Relaxed structures: LaNiGe

Films of LaNiGe with (11-20) faces were cut to different thicknesses. Each has the bulk's composition, and bare surfaces. Indices refer to the conventional cell of the ordered crystal (P63/mmc). The in-plane lattice was held at the bulk's, and all atoms relaxed.

LaNiGe (P63/mmc), relaxed in r2SCAN+rVV10:
{"group": "P6_3/mmc", "cell": {"a": 4.12, "c": 8.57}, "sites": [["Ge", "2d", "1/3", "2/3", 0.75], ["La", "2a", 0, 0, 0], ["Ni", "2c", "1/3", "2/3", 0.25]]}

The (11-20) surface of LaNiGe (P63/mmc), 4.1 Å film, relaxed in r2SCAN:
12
Lattice="8.6201 0 0 0 7.1581 0 0 0 15.0529" pbc="T T F"
Ge 2.155 1.078 6.302
Ge 6.465 6.08 6.302
La 0 3.579 6.635
La 4.31 3.579 6.635
Ni 6.465 1.133 6.907
Ni 2.155 6.025 6.907
Ni 2.155 2.446 8.146
Ni 6.465 4.712 8.146
La 0 0 8.418
La 4.31 0 8.418
Ge 6.465 2.501 8.75
Ge 2.155 4.657 8.75

The (11-20) surface of LaNiGe (P63/mmc), 4.1 Å film, relaxed in PBEsol:
12
Lattice="8.4277 0 0 0 7.1114 0 0 0 15.0529" pbc="T T F"
Ge 2.107 1.041 6.267
Ge 6.321 6.07 6.267
La 0 3.556 6.65
La 4.214 3.556 6.65
Ni 6.321 1.173 6.903
Ni 2.107 5.939 6.903
Ni 2.107 2.383 8.15
Ni 6.321 4.728 8.15
La 0 0 8.403
La 4.214 0 8.403
Ge 6.321 2.514 8.786
Ge 2.107 4.597 8.786

The (11-20) surface of LaNiGe (P63/mmc), 4.1 Å film, relaxed in r2SCAN+rVV10:
12
Lattice="8.5717 0 0 0 7.1348 0 0 0 15.0529" pbc="T T F"
Ge 2.143 1.043 6.291
Ge 6.429 6.092 6.291
La 0 3.567 6.622
La 4.286 3.567 6.622
Ni 6.429 1.161 6.915
Ni 2.143 5.973 6.915
Ni 2.143 2.406 8.138
Ni 6.429 4.729 8.138
La 0 0 8.43
La 4.286 0 8.43
Ge 6.429 2.524 8.762
Ge 2.143 4.61 8.762

The (11-20) surface of LaNiGe (P63/mmc), 6.2 Å film, relaxed in r2SCAN:
18
Lattice="8.6201 0 0 0 7.1581 0 0 0 17.1057" pbc="T T F"
Ge 2.155 1.258 6.466
La 0 3.579 6.507
La 4.31 3.579 6.507
Ge 6.465 5.9 6.466
Ni 6.465 1.04 6.791
Ni 2.155 6.119 6.791
La 0 0 8.553
La 4.31 0 8.553
Ni 2.155 2.31 8.553
Ge 6.465 2.543 8.553
Ge 2.155 4.615 8.553
Ni 6.465 4.849 8.553
Ni 6.465 1.04 10.315
Ni 2.155 6.119 10.315
Ge 2.155 1.258 10.64
La 0 3.579 10.598
La 4.31 3.579 10.598
Ge 6.465 5.9 10.64

The (11-20) surface of LaNiGe (P63/mmc), 6.2 Å film, relaxed in PBEsol:
18
Lattice="8.4277 0 0 0 7.1114 0 0 0 17.1057" pbc="T T F"
Ge 2.107 1.233 6.439
Ge 6.321 5.879 6.439
La 0 3.556 6.532
La 4.214 3.556 6.532
Ni 6.321 1.056 6.781
Ni 2.107 6.055 6.781
La 0 0 8.553
La 4.214 0 8.553
Ni 2.107 2.272 8.553
Ge 6.321 2.533 8.553
Ge 2.107 4.579 8.553
Ni 6.321 4.84 8.553
Ni 6.321 1.056 10.324
Ni 2.107 6.055 10.324
La 0 3.556 10.574
La 4.214 3.556 10.574
Ge 2.107 1.233 10.667
Ge 6.321 5.879 10.667

The (11-20) surface of LaNiGe (P63/mmc), 6.2 Å film, relaxed in r2SCAN+rVV10:
18
Lattice="8.5717 0 0 0 7.1348 0 0 0 17.1057" pbc="T T F"
Ge 2.143 1.242 6.46
La 0 3.567 6.503
La 4.286 3.567 6.503
Ge 6.429 5.893 6.46
Ni 6.429 1.052 6.789
Ni 2.143 6.083 6.789
La 0 0 8.553
La 4.286 0 8.553
Ni 2.143 2.286 8.553
Ge 6.429 2.546 8.553
Ge 2.143 4.589 8.553
Ni 6.429 4.848 8.553
Ni 6.429 1.052 10.317
Ni 2.143 6.083 10.317
Ge 2.143 1.242 10.646
La 0 3.567 10.602
La 4.286 3.567 10.602
Ge 6.429 5.893 10.646

The (11-20) surface of LaNiGe (P63/mmc), 8.2 Å film, relaxed in r2SCAN:
24
Lattice="8.6201 0 0 0 7.1581 0 0 0 19.1586" pbc="T T F"
Ge 2.155 1.259 6.386
Ge 6.465 5.899 6.386
La 0 3.579 6.612
La 4.31 3.579 6.612
Ni 6.465 1.039 6.766
Ni 2.155 6.119 6.766
La 0 0 8.422
La 4.31 0 8.422
Ni 2.155 2.361 8.468
Ni 6.465 4.797 8.468
Ge 6.465 2.435 8.63
Ge 2.155 4.723 8.63
Ge 2.155 1.144 10.528
Ge 6.465 6.014 10.528
Ni 6.465 1.218 10.69
La 0 3.579 10.736
La 4.31 3.579 10.736
Ni 2.155 5.94 10.69
Ni 2.155 2.54 12.392
Ni 6.465 4.618 12.392
La 0 0 12.547
La 4.31 0 12.547
Ge 6.465 2.32 12.773
Ge 2.155 4.838 12.773

The (11-20) surface of LaNiGe (P63/mmc), 8.2 Å film, relaxed in PBEsol:
24
Lattice="8.4277 0 0 0 7.1114 0 0 0 19.1586" pbc="T T F"
Ge 2.107 1.225 6.354
Ge 6.321 5.887 6.354
La 0 3.556 6.662
La 4.214 3.556 6.662
Ni 6.321 1.064 6.766
Ni 2.107 6.047 6.766
La 0 0 8.429
La 4.214 0 8.429
Ni 2.107 2.334 8.449
Ni 6.321 4.778 8.449
Ge 6.321 2.419 8.659
Ge 2.107 4.692 8.659
Ge 2.107 1.136 10.5
Ge 6.321 5.975 10.5
Ni 6.321 1.222 10.71
La 0 3.556 10.729
La 4.214 3.556 10.729
Ni 2.107 5.889 10.71
Ni 2.107 2.492 12.392
Ni 6.321 4.62 12.392
La 0 0 12.497
La 4.214 0 12.497
Ge 6.321 2.331 12.804
Ge 2.107 4.78 12.804

The (11-20) surface of LaNiGe (P63/mmc), 8.2 Å film, relaxed in r2SCAN+rVV10:
24
Lattice="8.5717 0 0 0 7.1348 0 0 0 19.1586" pbc="T T F"
Ge 2.143 1.244 6.38
Ge 6.429 5.89 6.38
La 0 3.567 6.613
La 4.286 3.567 6.613
Ni 6.429 1.05 6.765
Ni 2.143 6.085 6.765
La 0 0 8.429
La 4.286 0 8.429
Ni 2.143 2.345 8.465
Ni 6.429 4.79 8.465
Ge 6.429 2.431 8.635
Ge 2.143 4.703 8.635
Ge 2.143 1.136 10.524
Ge 6.429 5.999 10.524
Ni 6.429 1.223 10.693
La 0 3.567 10.73
La 4.286 3.567 10.73
Ni 2.143 5.912 10.693
Ni 2.143 2.517 12.393
Ni 6.429 4.617 12.393
La 0 0 12.545
La 4.286 0 12.545
Ge 6.429 2.323 12.778
Ge 2.143 4.812 12.778
